Relaxed structures: TiNbO4

Films of TiNbO4 with (001) faces were cut to different thicknesses. Each has the bulk's composition, and bare surfaces. Indices refer to the conventional cell of the ordered crystal (P21/c). On the tetragonal axes of the simpler crystal in which Ti and Nb aren't told apart, (001) is of the type {101}. The in-plane lattice was held at the bulk's, and all atoms relaxed.

TiNbO4 (P21/c), spin-polarized, relaxed in PBE (Quantum ESPRESSO):
{"group": "P2_1/c", "cell": {"a": 5.631, "b": 4.769, "c": 5.65, "beta": 115.56}, "sites": [["Nb", "2a", 0, 0, 0], ["O", "4e", 0.1525, 0.6971, 0.8509], ["O", "4e", 0.3494, 0.1986, 0.1531], ["Ti", "2d", 0.5, 0, 0.5]]}

The (001) surface of TiNbO4 (P21/c), 5.1 Å film, spin-polarized, relaxed in PBE (Quantum ESPRESSO):
12
Lattice="5.6311 0 0 0 4.7689 0 0 0 17.1023" pbc="T T F"
O 4.447 3.452 6.492
O 1.611 3.697 6.578
Nb 3.142 4.452 7.382
Ti 0.269 2.666 7.456
O 4.754 1.05 7.916
O 1.926 1.373 7.933
O 0.42 3.435 9.186
O 3.248 3.757 9.169
Ti 4.905 0.281 9.646
Nb 2.032 2.068 9.721
O 3.563 1.313 10.524
O 0.728 1.068 10.61

The (001) surface of TiNbO4 (P21/c), 7.6 Å film, spin-polarized, relaxed in PBE (Quantum ESPRESSO):
18
Lattice="5.6311 0 0 0 4.7689 0 0 0 19.6507" pbc="T T F"
O 4.478 3.446 6.566
O 1.648 3.747 6.571
Nb 3.093 4.603 7.315
Ti 0.215 2.52 7.424
O 4.804 1.011 7.991
O 1.982 1.449 7.978
O 0.33 3.352 9.09
O 3.159 3.843 9.069
Ti 4.794 0 9.825
Nb 1.978 2.384 9.825
O 0.798 0.925 10.582
O 3.627 1.417 10.561
O 1.975 3.319 11.673
O 4.784 3.758 11.66
Ti 3.741 2.249 12.227
Nb 0.864 0.166 12.335
O 2.308 1.022 13.079
O 5.11 1.323 13.085

The (001) surface of TiNbO4 (P21/c), 10.2 Å film, spin-polarized, relaxed in PBE (Quantum ESPRESSO):
24
Lattice="5.6311 0 0 0 4.7689 0 0 0 22.1992" pbc="T T F"
O 4.479 3.443 6.548
O 1.646 3.737 6.566
Nb 3.108 4.558 7.336
Ti 0.238 2.562 7.436
O 1.951 1.434 7.948
O 4.773 1.017 7.985
O 0.377 3.34 9.086
O 3.199 3.824 9.068
Ti 4.85 0.115 9.812
Nb 2.045 2.24 9.814
O 0.814 0.926 10.616
O 3.634 1.418 10.631
O 1.925 3.311 11.583
O 4.737 3.803 11.569
Ti 3.521 2.499 12.387
Nb 0.695 4.624 12.386
O 2.362 0.956 13.113
O 5.172 1.44 13.131
O 3.597 3.401 14.215
O 0.789 3.818 14.251
Ti 2.502 0.177 14.763
Nb 5.263 2.173 14.863
O 1.093 1.352 15.633
O 3.892 1.059 15.651
